Relaxed structures: Cs2CeI5Br

Superlattices of Cs2CeI5Br and K2CeI5Br were built with (001) interfaces. Each has n planes of Cs and then n of K, and n was varied. Indices refer to the conventional cell of the ordered crystal (Cm). On the hexagonal axes of the simpler crystal in which I and Br aren't told apart, (001) is of the type {0001}. Each stands free: its atoms and lattice relaxed, so the two kinds of layer share one in-plane lattice. The two pure crystals are given unstrained, in the same structure.

CsKCeI5Br (Cm), 1 + 1 superlattice, unstable to distortion according to a learned potential, relaxed in PBEsol (GPAW):
{"group": "Cm", "cell": {"a": 14.134, "b": 8.186, "c": 6.791, "beta": 98.76}, "sites": [["Br", "2a", 0.1607, 0, 0.7922], ["Ce", "2a", 0.0061, 0, 0.9907], ["Cs", "2a", 0.3475, 0, 0.2132], ["I", "2a", 0.335, 0.5, 0.2009], ["I", "4b", 0.0982, 0.2564, 0.2727], ["I", "4b", 0.4101, 0.2388, 0.7226], ["K", "2a", 0.1342, 0.5, 0.8125]]}

CsKCeI5Br (Cm), 2 + 2 superlattice, unstable to distortion according to a learned potential, relaxed in r2SCAN (VASP):
{"group": "Cm", "cell": {"a": 14.38, "b": 8.335, "c": 14.005, "beta": 99.69}, "sites": [["Br", "2a", 0.1532, 0, 0.9], ["Br", "2a", 0.1673, 0, 0.4171], ["Ce", "2a", 0.0026, 0, 0.9985], ["Ce", "2a", 0.0049, 0, 0.5], ["Cs", "2a", 0.1488, 0.5, 0.8875], ["Cs", "2a", 0.347, 0, 0.1074], ["I", "2a", 0.3283, 0.5, 0.5906], ["I", "2a", 0.3425, 0.5, 0.1109], ["I", "4b", 0.0888, 0.2572, 0.639], ["I", "4b", 0.0994, 0.2536, 0.1367], ["I", "4b", 0.4003, 0.2454, 0.8657], ["I", "4b", 0.4139, 0.2395, 0.3647], ["K", "2a", 0.1371, 0.5, 0.3891], ["K", "2a", 0.3633, 0, 0.5866]]}

CsKCeI5Br (Cm), 2 + 2 superlattice, unstable to distortion according to a learned potential, relaxed in PBEsol (GPAW):
{"group": "Cm", "cell": {"a": 14.053, "b": 8.163, "c": 13.639, "beta": 98.32}, "sites": [["Br", "2a", 0.1562, 0, 0.8952], ["Br", "2a", 0.1703, 0, 0.4112], ["Ce", "2a", 0.0023, 0, 0.9973], ["Ce", "2a", 0.0055, 0, 0.4987], ["Cs", "2a", 0.1508, 0.5, 0.8888], ["Cs", "2a", 0.3449, 0, 0.1061], ["I", "2a", 0.3291, 0.5, 0.5982], ["I", "2a", 0.3396, 0.5, 0.1148], ["I", "4b", 0.0901, 0.2599, 0.6387], ["I", "4b", 0.0976, 0.2564, 0.1363], ["I", "4b", 0.4003, 0.2428, 0.8636], ["I", "4b", 0.4129, 0.2379, 0.3633], ["K", "2a", 0.1391, 0.5, 0.3955], ["K", "2a", 0.3604, 0, 0.5903]]}

K2CeI5Br (Cm), unstable to distortion according to a learned potential, relaxed in PBEsol (GPAW):
{"group": "Cm", "cell": {"a": 14.042, "b": 8.089, "c": 6.74, "beta": 103.26}, "sites": [["Br", "2a", 0.3351, 0.5, 0.1698], ["Ce", "2a", 0.4957, 0.5, 0.0012], ["I", "2a", 0.1683, 0, 0.812], ["I", "4b", 0.0964, 0.2617, 0.2896], ["I", "4b", 0.4026, 0.2402, 0.7033], ["K", "2a", 0.1321, 0.5, 0.8174], ["K", "2a", 0.371, 0, 0.2139]]}
